Relaxed structures: Cu2SnTe3

In Cu2SnTe3, one Sn atom in 5 was replaced by Na, Re or Ir. All runs used one cell of 30 atoms, in which the atoms and the lattice relaxed.

Na substituting for Sn in Cu2SnTe3 (Cm), 1 in 5, relaxed in r2SCAN:
30
Lattice="6.4766 -6.5029 3.0665 -6.4766 -6.5029 -3.0665 8.6297 0 -6.1204" pbc="T T T"
Te -0.014 -6.503 -7.449
Te 4.346 -6.503 -7.431
Cu 4.38 -8.708 -6.129
Cu 4.38 -4.298 -6.129
Te 2.183 -8.813 -4.796
Te 2.183 -4.193 -4.796
Te 6.513 -8.888 -4.709
Te 10.787 -8.836 -4.722
Te 10.787 -4.17 -4.722
Te 6.513 -4.118 -4.709
Sn -2.223 -6.503 -3.157
Sn 2.17 -6.503 -3.206
Sn 6.461 -6.503 -3.233
Cu 2.111 -10.752 -3.115
Sn 10.846 -6.503 -3.138
Cu 2.111 -2.254 -3.115
Cu 6.444 -10.831 -3.032
Cu 6.444 -2.175 -3.032
Te -0.02 -10.517 -1.791
Te -0.02 -2.489 -1.791
Te 4.257 -10.685 -1.701
Te 4.257 -2.321 -1.701
Te 8.6 -6.503 -1.351
Te 0.011 -6.503 -1.34
Te 4.32 -6.503 -1.32
Cu 4.304 -8.764 -0.017
Cu 0.014 -8.721 -0.027
Cu 0.014 -4.285 -0.027
Cu 4.304 -4.242 -0.017
Na 6.505 -6.503 2.792

Na substituting for Sn in Cu2SnTe3 (Cm), 1 in 5, relaxed in PBEsol:
30
Lattice="6.4162 -6.4491 3.0413 -6.4162 -6.4491 -3.0413 8.544 0 -6.0594" pbc="T T T"
Te 0.047 -6.449 -7.387
Te 4.251 -6.449 -7.348
Cu 4.335 -8.625 -6.062
Cu 4.335 -4.273 -6.062
Te 2.159 -8.758 -4.758
Te 2.159 -4.14 -4.758
Te 6.44 -8.838 -4.665
Te 10.68 -8.788 -4.675
Te 6.44 -4.06 -4.665
Te 10.68 -4.11 -4.675
Sn 2.145 -6.449 -3.163
Sn 6.395 -6.449 -3.195
Cu 2.096 -10.671 -3.088
Sn -2.212 -6.449 -3.118
Sn 10.757 -6.449 -3.098
Cu 2.096 -2.227 -3.088
Cu 6.386 -10.758 -2.998
Cu 6.386 -2.141 -2.998
Te -0.025 -10.372 -1.799
Te -0.025 -2.526 -1.799
Te 4.219 -10.587 -1.698
Te 4.219 -2.312 -1.698
Te 0.001 -6.449 -1.286
Te 4.277 -6.449 -1.266
Te 8.523 -6.449 -1.306
Cu 4.25 -8.69 -0.02
Cu 0.01 -8.64 0.001
Cu 0.01 -4.258 0.001
Cu 4.25 -4.208 -0.02
Na 6.469 -6.449 2.666

Na substituting for Sn in Cu2SnTe3 (Cm), 1 in 5, relaxed in HSE06:
30
Lattice="6.5162 -6.5051 3.0707 -6.5162 -6.5051 -3.0707 8.6911 0 -6.1472" pbc="T T T"
Te -0.03 -6.505 -7.516
Te 4.391 -6.505 -7.509
Cu 4.428 -8.697 -6.148
Cu 4.428 -4.314 -6.148
Te 2.206 -8.779 -4.802
Te 2.206 -4.231 -4.802
Te 6.563 -8.857 -4.697
Te 10.861 -8.807 -4.715
Te 6.563 -4.154 -4.697
Te 10.861 -4.203 -4.715
Sn -2.236 -6.505 -3.166
Sn 2.191 -6.505 -3.229
Sn 6.513 -6.505 -3.244
Sn 10.905 -6.505 -3.152
Cu 2.124 -10.745 -3.119
Cu 2.124 -2.265 -3.119
Cu 6.482 -10.849 -3.037
Cu 6.482 -2.161 -3.037
Te -0.018 -10.483 -1.812
Te -0.018 -2.528 -1.812
Te 4.289 -10.718 -1.684
Te 4.289 -2.292 -1.684
Te 0.021 -6.505 -1.405
Te 4.35 -6.505 -1.386
Te 8.658 -6.505 -1.398
Cu 4.327 -8.763 -0.006
Cu 0.017 -8.718 -0.008
Cu 0.017 -4.293 -0.008
Cu 4.327 -4.247 -0.006
Na 6.528 -6.505 2.766

Re substituting for Sn in Cu2SnTe3 (Cm), 1 in 5, relaxed in r2SCAN:
30
Lattice="6.5079 -6.4331 3.0228 -6.5079 -6.4331 -3.0228 8.6743 0 -6.0391" pbc="T T T"
Te 0.242 -6.433 -7.502
Te 4.066 -6.433 -7.489
Cu 4.29 -8.608 -6.063
Cu 4.29 -4.258 -6.063
Te 2.143 -8.777 -4.676
Te 10.85 -8.751 -4.715
Te 6.477 -8.747 -4.746
Te 2.143 -4.089 -4.676
Te 6.477 -4.12 -4.746
Te 10.85 -4.115 -4.715
Sn 2.164 -6.433 -3.184
Sn 6.528 -6.433 -3.201
Cu 6.528 -10.695 -3.067
Sn -2.25 -6.433 -3.118
Sn 10.921 -6.433 -3.144
Cu 6.528 -2.171 -3.067
Cu 2.169 -10.683 -2.968
Cu 2.169 -2.183 -2.968
Te 4.379 -10.571 -1.68
Te 4.379 -2.295 -1.68
Te 0 -10.73 -1.542
Te 0 -2.136 -1.542
Te 4.355 -6.433 -1.351
Te -0.002 -6.433 -1.343
Te 8.686 -6.433 -1.339
Cu -0.002 -8.636 -0.02
Cu 4.365 -8.637 0.004
Cu -0.002 -4.23 -0.02
Cu 4.365 -4.229 0.004
Re 6.503 -6.433 2.89

Re substituting for Sn in Cu2SnTe3 (Cm), 1 in 5, relaxed in PBEsol:
30
Lattice="6.4705 -6.3752 2.9891 -6.4705 -6.3752 -2.9891 8.6227 0 -5.9679" pbc="T T T"
Te 0.258 -6.375 -7.398
Te 4.019 -6.375 -7.385
Cu 4.266 -8.528 -5.988
Cu 4.266 -4.222 -5.988
Te 6.439 -8.687 -4.709
Te 10.789 -8.693 -4.674
Te 6.439 -4.063 -4.709
Te 10.789 -4.058 -4.674
Te 2.128 -8.721 -4.642
Te 2.128 -4.029 -4.642
Sn 2.156 -6.375 -3.151
Sn 6.494 -6.375 -3.158
Sn -2.245 -6.375 -3.074
Sn 10.861 -6.375 -3.096
Cu 6.486 -10.599 -3.028
Cu 6.486 -2.151 -3.028
Cu 2.15 -10.585 -2.928
Cu 2.15 -2.165 -2.928
Te 4.352 -10.457 -1.677
Te 4.352 -2.293 -1.677
Te -0.004 -10.617 -1.531
Te -0.004 -2.133 -1.531
Te 0.002 -6.375 -1.31
Te 4.328 -6.375 -1.31
Te 8.634 -6.375 -1.289
Cu 0.002 -8.551 -0.013
Cu 4.343 -8.559 0.004
Cu 0.002 -4.2 -0.013
Cu 4.343 -4.191 0.004
Re 6.465 -6.375 2.85

Re substituting for Sn in Cu2SnTe3 (Cm), 1 in 5, relaxed in HSE06:
30
Lattice="6.5125 -6.4581 3.0429 -6.5125 -6.4581 -3.0429 8.6842 0 -6.0876" pbc="T T T"
Te 0.228 -6.458 -7.605
Te 4.087 -6.458 -7.593
Cu 4.298 -8.637 -6.102
Cu 4.298 -4.279 -6.102
Te 6.488 -8.755 -4.753
Te 6.488 -4.161 -4.753
Te 2.146 -8.775 -4.687
Te 10.868 -8.758 -4.724
Te 10.868 -4.159 -4.724
Te 2.146 -4.142 -4.687
Sn -2.253 -6.458 -3.153
Sn 2.16 -6.458 -3.212
Sn 6.532 -6.458 -3.242
Sn 10.933 -6.458 -3.188
Cu 6.529 -10.743 -3.082
Cu 6.529 -2.173 -3.082
Cu 2.179 -10.728 -3.001
Cu 2.179 -2.188 -3.001
Te 4.375 -10.64 -1.666
Te 4.375 -2.277 -1.666
Te 0.006 -10.791 -1.533
Te 0.006 -2.125 -1.533
Te -0.009 -6.458 -1.396
Te 4.36 -6.458 -1.413
Te 8.697 -6.458 -1.414
Cu 0.002 -8.661 -0.007
Cu 4.363 -8.668 0.001
Cu 0.002 -4.256 -0.007
Cu 4.363 -4.248 0.001
Re 6.506 -6.458 2.893

Ir substituting for Sn in Cu2SnTe3 (Cm), 1 in 5, relaxed in r2SCAN:
30
Lattice="6.5046 -6.4102 2.9878 -6.5046 -6.4102 -2.9878 8.7088 0 -6.0535" pbc="T T T"
Te 0.2 -6.41 -7.453
Te 4.12 -6.41 -7.499
Cu 4.328 -8.551 -6.073
Cu 4.328 -4.269 -6.073
Te 6.519 -8.723 -4.767
Te 6.519 -4.097 -4.767
Te 2.171 -8.744 -4.691
Te 10.89 -8.725 -4.747
Te 2.171 -4.077 -4.691
Te 10.89 -4.096 -4.747
Sn 2.172 -6.41 -3.183
Sn 6.543 -6.41 -3.215
Sn 10.938 -6.41 -3.184
Cu 6.523 -10.668 -3.078
Sn -2.252 -6.41 -3.104
Cu 6.523 -2.153 -3.078
Cu 2.165 -10.644 -2.969
Cu 2.165 -2.177 -2.969
Te 4.387 -10.517 -1.679
Te 4.387 -2.304 -1.679
Te 0.038 -10.742 -1.548
Te 0.038 -2.079 -1.548
Te 4.371 -6.41 -1.357
Te 8.709 -6.41 -1.36
Te -0.001 -6.41 -1.337
Cu 0.004 -8.643 -0.052
Cu 0.004 -4.177 -0.052
Cu 4.403 -8.596 0.024
Cu 4.403 -4.224 0.024
Ir 6.454 -6.41 2.922

Ir substituting for Sn in Cu2SnTe3 (Cm), 1 in 5, relaxed in PBEsol:
30
Lattice="6.4489 -6.361 2.9679 -6.4489 -6.361 -2.9679 8.623 0 -5.9888" pbc="T T T"
Te 0.226 -6.361 -7.375
Te 4.061 -6.361 -7.394
Cu 4.284 -8.49 -6.006
Cu 4.284 -4.232 -6.006
Te 2.143 -8.699 -4.661
Te 6.455 -8.68 -4.727
Te 10.784 -8.678 -4.704
Te 2.143 -4.023 -4.661
Te 6.455 -4.042 -4.727
Te 10.784 -4.044 -4.704
Sn 2.153 -6.361 -3.153
Sn 6.482 -6.361 -3.176
Sn -2.247 -6.361 -3.076
Sn 10.848 -6.361 -3.138
Cu 6.46 -10.591 -3.043
Cu 6.46 -2.131 -3.043
Cu 2.137 -10.56 -2.939
Cu 2.137 -2.162 -2.939
Te 4.341 -10.419 -1.678
Te 4.341 -2.303 -1.678
Te 0.025 -10.636 -1.536
Te 0.025 -2.086 -1.536
Te -0.008 -6.361 -1.306
Te 4.328 -6.361 -1.308
Te 8.631 -6.361 -1.312
Cu 0.005 -8.564 -0.047
Cu 4.36 -8.535 0.021
Cu 0.005 -4.158 -0.047
Cu 4.36 -4.187 0.021
Ir 6.418 -6.361 2.885

Ir substituting for Sn in Cu2SnTe3 (Cm), 1 in 5, relaxed in HSE06:
30
Lattice="6.5296 -6.427 2.9752 -6.5296 -6.427 -2.9752 8.7731 0 -6.0952" pbc="T T T"
Te 4.17 -6.427 -7.631
Te 0.141 -6.427 -7.476
Cu 4.358 -8.557 -6.115
Cu 4.358 -4.297 -6.115
Te 6.563 -8.709 -4.792
Te 10.969 -8.712 -4.77
Te 6.563 -4.145 -4.792
Te 10.969 -4.142 -4.77
Te 2.202 -8.732 -4.697
Te 2.202 -4.122 -4.697
Sn 6.582 -6.427 -3.257
Sn 2.189 -6.427 -3.209
Sn 10.976 -6.427 -3.236
Ir 15.186 -6.427 -3.166
Cu 6.555 -10.675 -3.093
Sn -2.234 -6.427 -3.135
Cu 6.555 -2.179 -3.093
Cu 2.212 -10.667 -2.984
Cu 2.212 -2.187 -2.984
Te 4.423 -10.548 -1.655
Te 4.423 -2.306 -1.655
Te 0.087 -10.814 -1.531
Te 0.087 -2.04 -1.531
Te 0.011 -6.427 -1.387
Te 4.405 -6.427 -1.432
Te 8.752 -6.427 -1.434
Cu 0.004 -8.667 -0.043
Cu 0.004 -4.187 -0.043
Cu 4.438 -8.599 0.05
Cu 4.438 -4.255 0.05
